Relaxed structures: SbOF

One point defect at a time was put into SbOF: O vacancy; H interstitial. The perfect cell has 24 atoms. Its lattice was held, and the atoms relaxed.

SbOF (Pnma), relaxed in r2SCAN+D3(BJ) (VASP):
{"group": "Pnma", "cell": {"a": 8.827, "b": 4.065, "c": 5.366}, "sites": [["F", "4c", 0.2325, 0.75, 0.5452], ["O", "4c", 0.0565, 0.75, 0.0903], ["Sb", "4c", 0.0711, 0.25, 0.2198]]}

A neutral O vacancy in SbOF (Pnma), 24-atom cell, relaxed in r2SCAN+D3(BJ) (VASP):
23
Lattice="0 4.0647 5.3662 0 -4.0647 5.3662 8.8273 0 0" pbc="T T T"
Sb 4.927 0.993 1.682
O 4.879 -0.988 2.392
F 6.8 0.974 2.357
F 2.099 -0.954 3.033
Sb 3.919 2.751 3.793
Sb 3.767 -1.299 4.03
Sb 8.163 -0.979 4.159
Sb 8.19 3.081 4.165
O 8.254 -3.023 4.874
O 8.307 1.053 4.861
F 6.398 -0.946 5.017
F 6.439 3.028 5.061
F 2.263 -2.942 5.489
F 2.324 0.993 5.543
O 0.496 3.081 5.823
O 0.396 -0.985 5.871
Sb 0.569 -3.007 6.523
Sb 0.613 1.047 6.519
Sb 5.053 1.041 6.919
O 5.122 -0.902 7.576
F 6.838 1.174 7.753
F 2.206 -1.192 8.151
O 3.887 0.966 8.583

A neutral H interstitial in SbOF (Pnma), 24-atom cell, relaxed in r2SCAN+D3(BJ) (VASP):
25
Lattice="0 4.0647 5.3662 0 -4.0647 5.3662 8.8273 0 0" pbc="T T T"
Sb 5.12 1.03 1.517
O 4.936 -1.015 2.228
F 6.851 1.03 2.455
F 2.164 -1.105 2.918
O 4.016 1.03 3.189
Sb 3.858 -0.966 3.921
Sb 8.324 -1.022 4.248
Sb 8.324 3.083 4.248
F 1.701 1.03 4.509
O 8.527 -3.034 4.861
F 6.562 -1.17 5.125
F 6.562 3.231 5.125
O 8.078 1.03 5.158
F 2.536 -3.034 5.745
O 0.664 -1.008 5.878
H 7.458 1.03 5.921
O 0.664 3.069 5.878
Sb 1.248 1.03 6.47
Sb 0.764 -3.034 6.598
Sb 4.874 1.03 6.904
F 6.827 1.03 7.497
O 4.936 -0.988 7.594
F 2.164 -0.899 8.284
O 4.102 1.03 8.753
Sb 3.858 -1.037 9.287
